Relaxed structures: Bi2O2Se

Films of Bi2O2Se with (100) faces were cut to different thicknesses. Each has the bulk's composition, and bare surfaces. The in-plane lattice was held at the bulk's, and all atoms relaxed.

The (100) surface of Bi2O2Se (I4/mmm), 3.9 Å film, relaxed in PBE (Quantum ESPRESSO):
10
Lattice="12.3937 0 0 0 3.9245 0 0 0 14.9633" pbc="T T F"
O 3.355 0 6.511
O 9.039 0 6.511
Bi 2.046 1.962 6.491
Bi 10.348 1.962 6.491
Se 0 0 7.408
Se 6.197 1.962 7.555
Bi 4.151 0 8.472
Bi 8.243 0 8.472
O 2.842 1.962 8.452
O 9.551 1.962 8.452

The (100) surface of Bi2O2Se (I4/mmm), 5.9 Å film, relaxed in PBE (Quantum ESPRESSO):
15
Lattice="12.3937 0 0 0 3.9245 0 0 0 16.9265" pbc="T T F"
O 2.95 0 6.36
O 9.444 0 6.36
Bi 1.923 1.962 6.595
Bi 10.471 1.962 6.595
Se 6.197 1.962 6.759
Se 0 0 8.463
Bi 4.552 0 8.463
Bi 7.842 0 8.463
O 2.958 1.962 8.463
O 9.436 1.962 8.463
Se 6.197 1.962 10.168
Bi 1.923 1.962 10.331
Bi 10.471 1.962 10.331
O 2.95 0 10.567
O 9.444 0 10.567

The (100) surface of Bi2O2Se (I4/mmm), 7.9 Å film, relaxed in PBE (Quantum ESPRESSO):
20
Lattice="12.3937 0 0 0 3.9245 0 0 0 18.8898" pbc="T T F"
O 3.195 0 6.336
O 9.198 0 6.336
Bi 1.972 1.962 6.475
Bi 10.421 1.962 6.475
Se 6.197 1.962 6.846
Se 0 0 7.711
Bi 4.377 0 8.176
Bi 8.017 0 8.176
O 2.971 1.962 8.337
O 9.423 1.962 8.337
O 3.226 0 10.553
O 9.168 0 10.553
Bi 1.82 1.962 10.714
Bi 10.574 1.962 10.714
Se 6.197 1.962 11.178
Se 0 0 12.044
Bi 4.224 0 12.415
Bi 8.169 0 12.415
O 3.001 1.962 12.553
O 9.392 1.962 12.553
